Computed properties of KInS2 (I4/mcm)

This crystal was built from TlInSe2 (I4/mcm) by replacing Se by S, then replacing Tl by K.

We optimised the atoms and lattice with plane-wave r2SCAN in our DFT code, keeping the symmetry. We then ran the hybrid HSE06@PBE (GPAW) on the result. For comparison we relaxed it with PBEsol (our DFT code) and the machine-learned potential MACE-MPA-0.

Computing times, on virtual CPUs of a shared Intel Xeon (Granite Rapids) server
Method | k-points | One run
r2SCAN (our DFT code) | 5×5×5 | 61 s on 1 CPU
PBEsol (our DFT code) | 5×5×5 | 28 s on 1 CPU
r2SCAN (our DFT code, second run) | 5×5×5 | 35 s on 1 CPU
HSE06@PBE (GPAW) | 3×3×3 | not given
MACE-MPA-0 | n/a | under 1 s on 1 CPU
One run is the wall time to compute the 8-atom cell from scratch, at fixed geometry with those k-points, plus any analysis of its bands, orbitals and charges, which differs between methods.

The formation energy's elemental references include the S8 molecule.

The crystal is tetragonal (I4/mcm). Its primitive cell in fractional coordinates:
a, b, c = 6.465, 6.465, 6.465 Å; α, β, γ = 105.66°, 105.66°, 117.4°
S 0.6674 0.8326 0.5
S 0.8326 0.3326 0.1652
S 0.3326 0.1674 0.5
S 0.1674 0.6674 0.8348
In 0.25 0.75 0.5
In 0.75 0.25 0.5
K 0.75 0.75 0
K 0.25 0.25 0

In has 4 S at 2.50 Å.

At 0 K, r2SCAN finds no imaginary vibration at the zone centre.

Property | r2SCAN | HSE06@PBE | PBEsol | MACE-MPA-0
Band gap (eV) | 2.72 | 3.17 | 2.15 | n/a
Formation energy (eV/atom) | −1.159 | n/a | −0.950 | −0.920
Volume per atom (Å³) | 25.63 | n/a | 24.75 | 26.80
Mean static permittivity | 8.4 | n/a | 9.3 | n/a
Bulk modulus (GPa) | n/a | n/a | 26 | 24
Harmonic-mean electron mass (m_e) | 0.308 | n/a | 0.278 | n/a
Harmonic-mean hole mass (m_e) | 1.03 | n/a | 0.98 | n/a
Long-wavelength refractive index | 2.13 | n/a | 2.27 | n/a

In r2SCAN the gap is nearly direct; the valence edge is mainly S p; the conduction edge is mainly K s, S p, S s and In s.